Orthorhombic GdAuSi2 from first principles

The starting structure is that of SmPtGe2 (Immm), with Sm replaced by Gd, Ge replaced by Si, and Pt replaced by Au.

Method
VASP relaxed the atoms and the lattice in PBE+U, with PBE PAW potentials (Si, Gd, Au), a 520 eV cutoff, Gaussian smearing of 0.1 eV, U = 6 eV on Gd f and 6×6×6 k-points along the computed cell's own vectors. The spins are collinear and spin–orbit coupling is left out, so no moment has an orbital part. An atom's moment is the part within a sphere round it, so the atoms' moments needn't add up to the cell's. In a test, a search of spin orders like the one below ended with antiparallel spins for three in four known antiferromagnets, and with parallel ones for seven in eight ferromagnets.

Computing times, on virtual CPUs of a shared server
Method | k-points | Work | Runs | Total CPU time
PBE+U (VASP) | 6×6×6 | 1 cell of 16 atoms, relaxed | 7 | 11 h
A total includes any relaxation, mostly from another method's geometry, and further runs for band edges, spin states, other properties or references, whose cells and meshes can differ.

A machine-learned potential finds that the relaxed structure, once disturbed, distorts and gains about 9 meV per atom or more. The PBE+U formation energy is against the pure elements, each relaxed by the same method, and has no fitted corrections. In a test on known compounds, such values lay typically 0.05 eV per atom from measured enthalpies, and over 0.18 in one case of ten. It doesn't show whether the crystal is stable against other compounds.

Results
Property | Method and value
Net spin moment of the 16-atom cell | PBE+U gives 0.04 μB
Formation energy | PBE+U gives −0.534 eV/atom
Volume | PBE+U gives 19.43 Å³ per atom

In PBE+U the state given has antiparallel spins that cancel, and no gap or one of under 0.1 eV. Its spins started with sizes of 7 μB on Gd. The crystal was first relaxed from a start with parallel spins, and two other patterns of signs were then tried at that geometry. The lower lay 1 meV per atom of Gd below the first state, so it was relaxed in its turn and is the one given. The first had parallel spins, with a net moment of 28.49 μB for this cell. So small a difference leaves the true order open. The relaxation kept the symmetry of the atoms and their starting spins. Any distortions of under 0.02 Å were then averaged out.

Structure
The crystal is orthorhombic, Immm (No. 71), with a = 4.358 Å, b = 8.509 Å, c = 16.770 Å. These and the sites are of the conventional cell, and the computed one has 16 atoms.

Element | Site | Position | Spin moment in PBE+U (μB)
Si | 4i | 0, 0, 0.0697 | 0.00
Si | 4j | 0, 1/2, 0.0681 | 0.02
Si | 8l | 0, 0.1396, 0.3073 | 0.00
Gd | 4h | 0, 0.2465, 1/2 | −6.92
Gd | 4j | 1/2, 0, 0.1977 | 6.92
Au | 8l | 0, 0.2521, 0.1481 | 0.00